Be5CdTe6 (P31m)

Be5CdTe6 was derived from ZnTe (P63mc) by replacing 16.7% of the Zn by Cd in an ordered pattern, then replacing Zn by Be.

Our DFT code relaxed the cell in r2SCAN, with our DFT code's soft PAW datasets, plane waves to 500 eV, Gaussian smearing of 0.02 eV. That geometry also served for the hybrid HSE06 (VASP). A copy was also relaxed with PBEsol (our DFT code).

Computing times, on virtual CPUs of a shared AMD EPYC server
Method | k-points | One run
r2SCAN (our DFT code) | 4×4×4 | 58 s on 1 CPU
PBEsol (our DFT code) | 4×4×4 | 34 s on 1 CPU
r2SCAN+D3(BJ)-ATM+SOC (our DFT code) | 4×4×4 | 98 s on 2 CPUs
rMS-RPBEl (VASP) | 4×4×4 | not given
M05-2X (VASP) | 2×2×2 | not given
HSE06 (VASP) | 2×2×2 | not given
One run is the wall time to compute the 12-atom cell from scratch, at fixed geometry with those k-points, plus any analysis of its bands, orbitals and charges, which differs between methods.

Spin-orbit coupling is left out of the properties listed below, though the crystal holds Te.

The crystal is trigonal (P31m). Its primitive cell in extended XYZ format, in Å:
12
Lattice="0 0 6.7416 0 7.0862 0 -6.1368 -3.5431 0" pbc="T T T"
Cd 0 2.362 0.057
Be -4.091 2.362 0.031
Be -2.046 -1.181 0.031
Be -4.032 4.69 3.407
Be -2.104 1.147 3.407
Be 0 4.792 3.407
Te 0 2.362 2.842
Te -4.091 2.362 2.512
Te -2.046 -1.181 2.512
Te -3.863 4.592 5.864
Te -2.274 1.049 5.864
Te 0 4.988 5.864

Be has 4 Te at 2.42 to 2.50 Å; Cd has 4 Te at 2.79 Å.

At 0 K, r2SCAN finds no imaginary vibration at the zone centre.

Property | r2SCAN | HSE06 | PBEsol
Band gap (eV) | 2.39 | 2.79 | 1.93
Formation energy (eV/atom) | −0.454 | n/a | −0.334
Volume per atom (Å³) | 24.43 | n/a | 23.70
Mean static permittivity | 8.7 | n/a | 9.2
Bulk modulus (GPa) | n/a | n/a | 56
Harmonic-mean electron mass (m_e) | 0.734 | n/a | n/a

In r2SCAN the gap is indirect; the valence edge is mainly Te p. M05-2X typically makes a semiconductor's gap 2.1 eV too wide. The hybrid M05-2X in the program VASP disagrees on the band gap, giving 5.08 eV. Local-orbital LDA in the program GPAW disagrees on the harmonic-mean electron mass, giving 0.245 m_e.